Relaxed structures: TiGeSi2O8

In TiGeSi2O8, every Ti atom was replaced by Sn or Hf. Each began in the structure of TiGeSi2O8, and the atoms and the lattice relaxed within its symmetry.

HfGeSi2O8 (Immm), relaxed in PBEsol (ABINIT):
{"group": "Immm", "cell": {"a": 5.756, "b": 6.159, "c": 6.349}, "sites": [["Ge", "2d", 0, 0.5, 0], ["Hf", "2c", 0, 0, 0.5], ["O", "4i", 0, 0, 0.18], ["O", "4j", 0, 0.5, 0.3181], ["O", "8n", 0.2335, 0.2883, 0], ["Si", "4e", 0.2422, 0, 0]]}

SnGeSi2O8 (Immm), held on the lattice of TiGeSi2O8, relaxed in r2SCAN (VASP):
{"group": "Immm", "cell": {"a": 5.593, "b": 6.122, "c": 6.198}, "sites": [["Ge", "2d", 0, 0.5, 0], ["O", "4i", 0, 0, 0.1796], ["O", "4j", 0, 0.5, 0.3161], ["O", "8n", 0.2341, 0.2882, 0], ["Si", "4e", 0.2462, 0, 0], ["Sn", "2c", 0, 0, 0.5]]}

SnGeSi2O8 (Immm), held on the lattice of TiGeSi2O8, relaxed in PBEsol (ABINIT):
{"group": "Immm", "cell": {"a": 5.586, "b": 6.13, "c": 6.198}, "sites": [["Ge", "2d", 0, 0.5, 0], ["O", "4i", 0, 0, 0.1791], ["O", "4j", 0, 0.5, 0.3165], ["O", "8n", 0.2337, 0.2881, 0], ["Si", "4e", 0.2466, 0, 0], ["Sn", "2c", 0, 0, 0.5]]}
